Crystal record: Zn2GaAl3O8 (R-3m)

This crystal was modelled from Zn2InAl3O8 (R-3m; itself made from ZnAl2O4 by substitution) by replacing In by Ga.

Method
The geometry is from PBEsol (VASP, 520 eV cutoff) under symmetry constraints. Single-point runs followed with the hybrid HSE06 (VASP). Values from the machine-learned potential SevenNet-0 follow a separate relaxation.

Computing times, on virtual CPUs of a shared server
Method | k-points | One run
PBEsol (VASP) | 6×6×6 | 4.3 min on 2 CPUs
mBJ (VASP) | 6×6×6 | 12 min on 2 CPUs
HSE06 (VASP) | 3×3×3 | 15 min on 6 CPUs
SevenNet-0 | n/a | 1.1 s on 1 CPU
One run is the wall time to compute the 14-atom cell from scratch, at fixed geometry with those k-points, plus any analysis of its bands, orbitals and charges, which differs between methods.

The HSE06 k-mesh misses a band edge, which was reached by a step of 0.09 eV along the PBEsol bands.

Properties
Property | Method and value
Band gap (eV) | PBEsol gives 3.54, HSE06 gives 5.48
Formation energy (eV/atom) | PBEsol gives −2.519, SevenNet-0 gives −2.442
Volume per atom (Å³) | PBEsol gives 9.71, SevenNet-0 gives 10.02
Bulk modulus (GPa) | SevenNet-0 gives 182
Harmonic-mean electron mass (m_e) | PBEsol gives 0.316

In PBEsol the gap is direct; the valence edge is mainly O p; the conduction edge is mainly O s and Zn s.

Stability
At 0 K, SevenNet-0 finds no imaginary vibration at the zone centre.

Structure
The crystal is trigonal (R-3m). Its primitive cell in extended XYZ format, in Å:
14
Lattice="1.6599 4.7482 -2.8751 -3.3199 4.7482 0 1.6599 4.7482 2.8751" pbc="T T T"
O 0.75 5.825 -1.3
O 0 10.487 0
O -0.75 8.42 -1.3
O 1.501 8.42 0
O 0.75 5.825 1.3
O -1.501 5.825 0
O -0.75 8.42 1.3
O 0 3.758 0
Al -0.83 4.748 -1.438
Al 1.66 4.748 0
Al -0.83 4.748 1.438
Zn 0 1.794 0
Zn 0 12.45 0
Ga 0 7.122 0

Al has 6 O at 1.92 to 1.93 Å; Zn has 4 O at 1.96 Å; Ga has 6 O at 1.98 Å.